Relaxed structures: KScO2

In KScO2, every K atom was replaced by Na, Rb, Ag or Tl. Each began in the structure of KScO2, and the atoms and the lattice relaxed within its symmetry.

NaScO2 (R-3m), relaxed in LDA (VASP):
{"group": "R-3m", "cell": {"a": 3.118, "c": 15.914}, "sites": [["Na", "3a", 0, 0, 0], ["O", "6c", 0, 0, 0.2354], ["Sc", "3b", 0, 0, 0.5]]}

RbScO2 (R-3m), relaxed in LDA (VASP):
{"group": "R-3m", "cell": {"a": 3.202, "c": 18.832}, "sites": [["O", "6c", 0, 0, 0.2232], ["Rb", "3a", 0, 0, 0], ["Sc", "3b", 0, 0, 0.5]]}

AgScO2 (R-3m), unstable to distortion according to a learned potential, relaxed in LDA (VASP):
{"group": "R-3m", "cell": {"a": 3.148, "c": 16.605}, "sites": [["Ag", "3a", 0, 0, 0], ["O", "6c", 0, 0, 0.2293], ["Sc", "3b", 0, 0, 0.5]]}

TlScO2 (R-3m), unstable to distortion according to a learned potential, relaxed in LDA (VASP):
{"group": "R-3m", "cell": {"a": 3.186, "c": 18.924}, "sites": [["O", "6c", 0, 0, 0.2219], ["Sc", "3b", 0, 0, 0.5], ["Tl", "3a", 0, 0, 0]]}

AgScO2 (R-3m), held on the lattice of KScO2, relaxed in LDA (VASP):
{"group": "R-3m", "cell": {"a": 3.169, "c": 17.943}, "sites": [["Ag", "3a", 0, 0, 0], ["O", "6c", 0, 0, 0.2265], ["Sc", "3b", 0, 0, 0.5]]}
